Relaxed structures: Fe2As

In Fe2As, a fraction x of the As atoms was replaced by Sb. Every composition used one cell of 12 atoms with 4 of these sites, and the atoms and the lattice relaxed.

Fe2As (P4/nmm), spin-polarized, relaxed in N12 (VASP) (doubtful: it relaxed to a cell whose proportions differ from the given one's by over 8%):
{"group": "P4/nmm", "origin": 2, "cell": {"a": 3.455, "c": 5.909}, "sites": [["As", "2c", 0.25, 0.25, 0.2681], ["Fe", "2a", 0.25, 0.75, 0], ["Fe", "2c", 0.25, 0.25, 0.6522]]}

Fe2As (P4/nmm), spin-polarized, relaxed in HSE06 (our DFT code):
{"group": "P4/nmm", "origin": 2, "cell": {"a": 3.78, "c": 6.131}, "sites": [["As", "2c", 0.25, 0.25, 0.7152], ["Fe", "2a", 0.25, 0.75, 0], ["Fe", "2c", 0.25, 0.25, 0.3034]]}

Fe2As (P4/nmm), spin-polarized, relaxed in HSE03 (our DFT code):
{"group": "P4/nmm", "origin": 2, "cell": {"a": 3.78, "c": 6.118}, "sites": [["As", "2c", 0.25, 0.25, 0.2849], ["Fe", "2a", 0.25, 0.75, 0], ["Fe", "2c", 0.25, 0.25, 0.6971]]}

Fe8SbAs3 (I4mm), spin-polarized, relaxed in PBEsol (our DFT code):
{"group": "I4mm", "cell": {"a": 5.18, "c": 11.585}, "sites": [["As", "2a", 0, 0, 0.6181], ["As", "4b", 0, 0.5, 0.3861], ["Fe", "2a", 0, 0, 0.4062], ["Fe", "2a", 0, 0, 0.8918], ["Fe", "4b", 0, 0.5, 0.0945], ["Fe", "8c", 0.2473, 0.2473, 0.754], ["Sb", "2a", 0, 0, 0.1065]]}

Fe8SbAs3 (I4mm), spin-polarized, relaxed in HSE06 (our DFT code):
{"group": "I4mm", "cell": {"a": 5.488, "c": 12.11}, "sites": [["As", "2a", 0, 0, 0.6115], ["As", "4b", 0, 0.5, 0.3926], ["Fe", "2a", 0, 0, 0.4014], ["Fe", "2a", 0, 0, 0.8813], ["Fe", "4b", 0, 0.5, 0.1067], ["Fe", "8c", 0.2493, 0.2493, 0.7519], ["Sb", "2a", 0, 0, 0.0996]]}

Fe4SbAs (Imma), spin-polarized, relaxed in N12 (VASP) (doubtful):
{"group": "Imma", "cell": {"a": 5.057, "b": 5.087, "c": 12.086}, "sites": [["As", "4e", 0, 0.25, 0.8831], ["Fe", "4e", 0, 0.25, 0.0756], ["Fe", "4e", 0, 0.25, 0.5956], ["Fe", "8g", 0.25, 0.0087, 0.75], ["Sb", "4e", 0, 0.25, 0.3925]]}

Fe4SbAs (Imma), spin-polarized, relaxed in HSE06 (our DFT code):
{"group": "Imma", "cell": {"a": 5.585, "b": 5.608, "c": 12.083}, "sites": [["As", "4e", 0, 0.25, 0.1384], ["Fe", "4e", 0, 0.25, 0.3562], ["Fe", "4e", 0, 0.25, 0.8741], ["Fe", "8f", 0.2477, 0, 0], ["Sb", "4e", 0, 0.25, 0.6508]]}

Fe4SbAs (Imma), spin-polarized, relaxed in HSE03 (our DFT code):
{"group": "Imma", "cell": {"a": 5.592, "b": 5.612, "c": 12.08}, "sites": [["As", "4e", 0, 0.25, 0.6385], ["Fe", "4e", 0, 0.25, 0.374], ["Fe", "4e", 0, 0.25, 0.8573], ["Fe", "8f", 0.2476, 0, 0.5], ["Sb", "4e", 0, 0.25, 0.1508]]}

Fe8Sb3As (I4mm), spin-polarized, relaxed in PBEsol (our DFT code):
{"group": "I4mm", "cell": {"a": 5.446, "c": 11.781}, "sites": [["As", "2a", 0, 0, 0.8891], ["Fe", "2a", 0, 0, 0.1191], ["Fe", "2a", 0, 0, 0.628], ["Fe", "4b", 0, 0.5, 0.3763], ["Fe", "8c", 0.2491, 0.2491, 0.7522], ["Sb", "2a", 0, 0, 0.4048], ["Sb", "4b", 0, 0.5, 0.0989]]}

Fe8Sb3As (I4mm), spin-polarized, relaxed in HSE06 (our DFT code):
{"group": "I4mm", "cell": {"a": 5.685, "c": 12.113}, "sites": [["As", "2a", 0, 0, 0.8881], ["Fe", "2a", 0, 0, 0.1141], ["Fe", "2a", 0, 0, 0.6279], ["Fe", "4b", 0, 0.5, 0.377], ["Fe", "8c", 0.2485, 0.2485, 0.7523], ["Sb", "2a", 0, 0, 0.4011], ["Sb", "4b", 0, 0.5, 0.1028]]}

Fe2Sb (P4/nmm), spin-polarized, relaxed in N12 (VASP):
{"group": "P4/nmm", "origin": 2, "cell": {"a": 3.828, "c": 5.94}, "sites": [["Fe", "2a", 0.25, 0.75, 0], ["Fe", "2c", 0.25, 0.25, 0.752], ["Sb", "2c", 0.25, 0.25, 0.3095]]}

Fe2Sb (P4/nmm), spin-polarized, relaxed in HSE06 (our DFT code):
{"group": "P4/nmm", "origin": 2, "cell": {"a": 4.065, "c": 6.107}, "sites": [["Fe", "2a", 0.25, 0.75, 0], ["Fe", "2c", 0.25, 0.25, 0.2465], ["Sb", "2c", 0.25, 0.25, 0.7042]]}

Fe2Sb (P4/nmm), spin-polarized, relaxed in HSE03 (our DFT code):
{"group": "P4/nmm", "origin": 2, "cell": {"a": 4.066, "c": 6.112}, "sites": [["Fe", "2a", 0.25, 0.75, 0], ["Fe", "2c", 0.25, 0.25, 0.7542], ["Sb", "2c", 0.25, 0.25, 0.2963]]}
